Relaxed structures: SiGe

In strained SiGe, one Si atom in 16 (next to 4 Ge) was replaced by B, Co or Ga. All runs used one cell of 32 atoms, in which the atoms and the lattice normal to the strained plane relaxed.

B substituting for Si (next to 4 Ge) in SiGe (Amm2), under -1.2% of biaxial strain in the (100) plane ({110} on the underlying cubic axes), 1 in 16, relaxed in PBE (GPAW):
{"group": "Cmm2", "cell": {"a": 7.881, "b": 15.678, "c": 11.082}, "sites": [["B", "2b", 0, 0.5, 0.1245], ["Ge", "2a", 0, 0, 0.628], ["Ge", "2b", 0, 0.5, 0.6283], ["Ge", "4c", 0.25, 0.25, 0.7536], ["Ge", "4d", 0.2255, 0.5, 0.2353], ["Ge", "4e", 0, 0.1239, 0.999], ["Ge", "4e", 0, 0.1245, 0.4934], ["Ge", "4e", 0, 0.2534, 0.1265], ["Ge", "4e", 0, 0.3725, 0.4983], ["Ge", "4e", 0, 0.3899, 0.013], ["Si", "2a", 0, 0, 0.1279], ["Si", "4c", 0.25, 0.25, 0.2531], ["Si", "4d", 0.2497, 0, 0.755], ["Si", "4e", 0, 0.2475, 0.6249], ["Si", "8f", 0.2444, 0.3777, 0.8784], ["Si", "8f", 0.247, 0.3761, 0.3684]]}

Co substituting for Si (next to 4 Ge) in SiGe (Amm2), under -1.2% of biaxial strain in the (100) plane ({110} on the underlying cubic axes), 1 in 16, spin-polarized, relaxed in PBE (GPAW):
{"group": "Cmm2", "cell": {"a": 7.989, "b": 15.678, "c": 11.082}, "sites": [["Co", "2b", 0, 0.5, 0.1299], ["Ge", "2a", 0, 0, 0.6286], ["Ge", "2b", 0, 0.5, 0.6292], ["Ge", "4c", 0.25, 0.25, 0.7503], ["Ge", "4d", 0.2432, 0.5, 0.2414], ["Ge", "4e", 0, 0.1238, 0.9972], ["Ge", "4e", 0, 0.1258, 0.4962], ["Ge", "4e", 0, 0.2518, 0.1292], ["Ge", "4e", 0, 0.3735, 0.4972], ["Ge", "4e", 0, 0.384, 0.0045], ["Si", "2a", 0, 0, 0.126], ["Si", "4c", 0.25, 0.25, 0.2528], ["Si", "4d", 0.2496, 0, 0.753], ["Si", "4e", 0, 0.2494, 0.6253], ["Si", "8f", 0.2483, 0.3774, 0.876], ["Si", "8f", 0.2491, 0.3744, 0.3719]]}

Ga substituting for Si (next to 4 Ge) in SiGe (Amm2), under -1.2% of biaxial strain in the (100) plane ({110} on the underlying cubic axes), 1 in 16, relaxed in PBE (GPAW):
{"group": "Cmm2", "cell": {"a": 8.009, "b": 15.678, "c": 11.082}, "sites": [["Ga", "2b", 0, 0.5, 0.1256], ["Ge", "2a", 0, 0, 0.6294], ["Ge", "2b", 0, 0.5, 0.6286], ["Ge", "4c", 0.25, 0.25, 0.7483], ["Ge", "4d", 0.2472, 0, 0.2511], ["Ge", "4e", 0, 0.1224, 0.998], ["Ge", "4e", 0, 0.1279, 0.5002], ["Ge", "4e", 0, 0.2495, 0.1273], ["Ge", "4e", 0, 0.3739, 0.4963], ["Ge", "4e", 0, 0.3754, 0.9961], ["Si", "2a", 0, 0, 0.1271], ["Si", "4c", 0.25, 0.25, 0.2522], ["Si", "4d", 0.2496, 0.5, 0.7536], ["Si", "4e", 0, 0.2517, 0.6258], ["Si", "8f", 0.2476, 0.1264, 0.3743], ["Si", "8f", 0.2498, 0.3758, 0.8736]]}
